Relaxed structures: AgCuAl

In AgCuAl at 9 GPa, every Ag atom was replaced by Ru, Rh, Ir or Pt. Each began in the structure of AgCuAl, and the atoms and the lattice relaxed at 9 GPa within its symmetry.

AgCuAl (P3m1), at 9 GPa, relaxed in LAK (VASP):
{"group": "P3m1", "cell": {"a": 2.789, "c": 6.469}, "sites": [["Ag", "1c", "2/3", "1/3", 0.3365], ["Al", "1a", 0, 0, 0.9825], ["Cu", "1b", "1/3", "2/3", 0.681]]}

RuCuAl (P3m1), at 9 GPa, relaxed in r2SCAN (our DFT code):
{"group": "P3m1", "cell": {"a": 2.693, "c": 6.08}, "sites": [["Al", "1a", 0, 0, 0.999], ["Cu", "1b", "1/3", "2/3", 0.6742], ["Ru", "1c", "2/3", "1/3", 0.3268]]}

RuCuAl (P3m1), at 9 GPa, relaxed in PBEsol (VASP):
{"group": "P3m1", "cell": {"a": 2.684, "c": 6.068}, "sites": [["Al", "1a", 0, 0, 0.9984], ["Cu", "1b", "1/3", "2/3", 0.6737], ["Ru", "1c", "2/3", "1/3", 0.3279]]}

RuCuAl (P3m1), at 9 GPa, relaxed in LAK (VASP):
{"group": "P3m1", "cell": {"a": 2.722, "c": 6.156}, "sites": [["Al", "1a", 0, 0, 0.0006], ["Cu", "1b", "1/3", "2/3", 0.6756], ["Ru", "1c", "2/3", "1/3", 0.3238]]}

RhCuAl (P3m1), at 9 GPa, relaxed in r2SCAN (our DFT code):
{"group": "P3m1", "cell": {"a": 2.718, "c": 5.972}, "sites": [["Al", "1a", 0, 0, 0.0017], ["Cu", "1b", "1/3", "2/3", 0.6746], ["Rh", "1c", "2/3", "1/3", 0.3237]]}

RhCuAl (P3m1), at 9 GPa, relaxed in PBEsol (VASP):
{"group": "P3m1", "cell": {"a": 2.71, "c": 5.959}, "sites": [["Al", "1a", 0, 0, 0.0013], ["Cu", "1b", "1/3", "2/3", 0.6741], ["Rh", "1c", "2/3", "1/3", 0.3247]]}

RhCuAl (P3m1), at 9 GPa, relaxed in LAK (VASP):
{"group": "P3m1", "cell": {"a": 2.749, "c": 6.059}, "sites": [["Al", "1a", 0, 0, 0.003], ["Cu", "1b", "1/3", "2/3", 0.6755], ["Rh", "1c", "2/3", "1/3", 0.3215]]}

IrCuAl (P3m1), at 9 GPa, relaxed in r2SCAN (our DFT code):
{"group": "P3m1", "cell": {"a": 2.736, "c": 6.002}, "sites": [["Al", "1a", 0, 0, 0.9991], ["Cu", "1b", "1/3", "2/3", 0.6766], ["Ir", "1c", "2/3", "1/3", 0.3243]]}

IrCuAl (P3m1), at 9 GPa, relaxed in PBEsol (VASP):
{"group": "P3m1", "cell": {"a": 2.73, "c": 5.992}, "sites": [["Al", "1a", 0, 0, 0.9982], ["Cu", "1b", "1/3", "2/3", 0.6763], ["Ir", "1c", "2/3", "1/3", 0.3255]]}

IrCuAl (P3m1), at 9 GPa, relaxed in LAK (VASP):
{"group": "P3m1", "cell": {"a": 2.758, "c": 6.069}, "sites": [["Al", "1a", 0, 0, 0.0014], ["Cu", "1b", "1/3", "2/3", 0.6767], ["Ir", "1c", "2/3", "1/3", 0.3219]]}

PtCuAl (P3m1), at 9 GPa, relaxed in r2SCAN (our DFT code):
{"group": "P3m1", "cell": {"a": 2.767, "c": 6.026}, "sites": [["Al", "1a", 0, 0, 0.9953], ["Cu", "1b", "1/3", "2/3", 0.6789], ["Pt", "1c", "2/3", "1/3", 0.3258]]}

PtCuAl (P3m1), at 9 GPa, relaxed in PBEsol (VASP):
{"group": "P3m1", "cell": {"a": 2.755, "c": 6.021}, "sites": [["Al", "1a", 0, 0, 0.9949], ["Cu", "1b", "1/3", "2/3", 0.6783], ["Pt", "1c", "2/3", "1/3", 0.3267]]}

PtCuAl (P3m1), at 9 GPa, relaxed in LAK (VASP):
{"group": "P3m1", "cell": {"a": 2.792, "c": 6.1}, "sites": [["Al", "1a", 0, 0, 0.9974], ["Cu", "1b", "1/3", "2/3", 0.6802], ["Pt", "1c", "2/3", "1/3", 0.3224]]}
